Monoclinic PbGe2Cl6 from first principles

PbGe2Cl6 was built from PbGe2F6 (C2/m) by replacing F by Cl.

Method
r2SCAN: meta-GGA DFT (our DFT code), gave the structure
HSE06: hybrid DFT (our DFT code), at the r2SCAN geometry
PBEsol: plane-wave DFT (our DFT code), relaxed for itself

Computing times, on virtual CPUs of a shared AMD EPYC server
Method | k-points | One run
r2SCAN (our DFT code) | 4×4×5 | 54 s on 1 CPU
PBEsol (our DFT code) | 4×4×5 | 34 s on 1 CPU
LAK (VASP) | 4×4×5 | not given
HSE06 (our DFT code) | 2×2×3 | 44 s on 1 CPU
DD-r2SCANH (our DFT code) | 2×2×3 | 85 s on 1 CPU
One run is the wall time to compute the 9-atom cell from scratch, at fixed geometry with those k-points, plus any analysis of its bands, orbitals and charges, which differs between methods. One run of DD-r2SCANH (our DFT code) leaves out the run for its permittivity.

An atom moved by 1.0 Å as the cell relaxed, so its bonds may not be those that it was built with. The cell's proportions changed by 74% as it relaxed. A machine-learned potential finds that this structure, once disturbed, distorts and gains at least 16 meV per atom. Spin-orbit coupling is left out of the properties listed below, though the crystal holds Pb.

Properties
Property | r2SCAN | HSE06 | PBEsol
Band gap (eV) | 3.29 | 3.83 | 2.90
Formation energy (eV/atom) | −1.025 | n/a | −0.916
Volume per atom (Å³) | 34.70 | n/a | 35.40
Mean static permittivity | 10.3 | n/a | n/a
Harmonic-mean electron mass (m_e) | 0.535 | n/a | 0.508
Mean electronic permittivity | 3.09 | n/a | 3.19

In r2SCAN the valence edge is mainly Cl p; the conduction edge is mainly Pb p and Ge p. The hybrid DD-r2SCANH in our DFT code disagrees on the band gap, giving 5.24 eV.

Stability
At 0 K, r2SCAN finds a vibration that is very soft or unstable.

Structure
The crystal is monoclinic (C2/m). Its primitive cell in fractional coordinates:
a, b, c = 8.619, 8.619, 6.586 Å; α, β, γ = 57.83°, 57.83°, 52.48°
Cl 0.1443 0.1443 0.4534
Cl 0.8557 0.8557 0.5466
Cl 0.8505 0.409 0.992
Cl 0.1495 0.591 0.008
Cl 0.591 0.1495 0.008
Cl 0.409 0.8505 0.992
Ge 0.326 0.326 0.3023
Ge 0.674 0.674 0.6977
Pb 0 0 0

Ge has 3 Cl at 2.34 to 2.36 Å; Pb has 6 Cl at 2.90 Å.